CsRbGeCl3Br (Amm2)

This crystal was derived from Cs2SnCl3Br (I4mm) by replacing Sn by Ge, then replacing 50% of the Cs by Rb in an ordered pattern.

How was it computed?
We optimised the atoms and lattice with plane-wave HSE06 in VASP, keeping the symmetry. We then ran G0W0@PBE (VASP) on the result. For comparison we relaxed it with r2SCAN (VASP).

Computing times, on virtual CPUs of a shared Intel Xeon server
Method | k-points | One run
HSE06 (VASP) | 2×2×2 | 4.9 min on 8 CPUs
r2SCAN (VASP) | 4×3×4 | 3.6 min on 4 CPUs
rSCAN (VASP) | 4×3×4 | 9.4 min on 1 CPU
N12-SX (VASP) | 2×2×2 | 3.5 min on 8 CPUs
G0W0@PBE (VASP) | 2×2×2 | 18 min on 16 CPUs
evGW0@r2SCAN (VASP) | 2×1×2 | 11 min on 16 CPUs
One run is the wall time to compute the 14-atom cell from scratch, at fixed geometry with those k-points, plus any analysis of its bands, orbitals and charges, which differs between methods. Semilocal runs correct the energies, forces and stresses of HSE06 (VASP) for a coarse k-mesh, and a single run's time leaves them out.

A machine-learned potential finds that this structure, once disturbed, distorts and gains at least 5 meV per atom. The G0W0@PBE gap is rough, as its basis and k-mesh aren't fully converged. The formation energy's elemental references include the Br2 molecule. The HSE06 k-mesh is coarse, which can put its gap about 0.05 eV off.

Where are the atoms?
The crystal is orthorhombic, Amm2 (No. 38), with a = 7.478 Å, b = 7.470 Å, c = 17.462 Å. Its sites are Cl 2a (0, 0, 0.5104), 2b (1/2, 0, 0.0176), 8f (0.249, 0.250, 0.3666); Br 2b (1/2, 0, 0.7039), 2a (0, 0, 0.1922); Ge 2b (1/2, 0, 0.8710), 2a (0, 0, 0.3681); Rb 2a (0, 0, 0.9968), 2b (1/2, 0, 0.2236); Cs 2b (1/2, 0, 0.5033), 2a (0, 0, 0.7191).

What is known of its stability?
At 0 K, the machine-learned potential PET-OMAD-S finds it unstable, with imaginary vibration at the zone centre (down to 51i cm⁻¹).

What does the calculation predict?
Property | Method and value
Band gap (eV) | HSE06 gives 2.33, G0W0@PBE gives 2.67, r2SCAN gives 1.75
Formation energy (eV/atom) | HSE06 gives −1.523, r2SCAN gives −1.657
Volume per atom (Å³) | HSE06 gives 34.84, r2SCAN gives 34.05

In HSE06 the gap is direct in this ordered cell; the valence edge is mainly Cl p and Ge s; the conduction edge is mainly Ge p. The self-consistent evGW0@r2SCAN in the program VASP gives a band gap of 2.74 eV.